Relaxed structures: ZrSn3S4Se4

In ZrSn3S4Se4, every Sn atom was replaced by Pt or Pb. Each began in the structure of ZrSn3S4Se4, and the atoms and the lattice relaxed within its symmetry.

ZrSn3S4Se4 (P3m1), relaxed in PBE+D3(BJ) (VASP):
{"group": "P3m1", "cell": {"a": 3.736, "c": 23.633}, "sites": [["S", "1b", "1/3", "2/3", 0.5653], ["S", "1c", "2/3", "1/3", 0.4421], ["S", "1c", "2/3", "1/3", 0.6822], ["S", "1c", "2/3", "1/3", 0.935], ["Se", "1b", "1/3", "2/3", 0.0626], ["Se", "1b", "1/3", "2/3", 0.3217], ["Se", "1b", "1/3", "2/3", 0.8126], ["Se", "1c", "2/3", "1/3", 0.184], ["Sn", "1a", 0, 0, 0.2529], ["Sn", "1a", 0, 0, 0.5038], ["Sn", "1a", 0, 0, 0.7441], ["Zr", "1a", 0, 0, 0.9936]]}

ZrPb3S4Se4 (P3m1), held on the lattice of ZrSn3S4Se4, relaxed in PBE+D3(BJ) (VASP):
{"group": "P3m1", "cell": {"a": 3.736, "c": 23.621}, "sites": [["Pb", "1a", 0, 0, 0.2592], ["Pb", "1a", 0, 0, 0.5013], ["Pb", "1a", 0, 0, 0.7393], ["S", "1b", "1/3", "2/3", 0.5685], ["S", "1c", "2/3", "1/3", 0.4316], ["S", "1c", "2/3", "1/3", 0.6721], ["S", "1c", "2/3", "1/3", 0.9359], ["Se", "1b", "1/3", "2/3", 0.0636], ["Se", "1b", "1/3", "2/3", 0.3361], ["Se", "1b", "1/3", "2/3", 0.8141], ["Se", "1c", "2/3", "1/3", 0.1837], ["Zr", "1a", 0, 0, 0.9945]]}
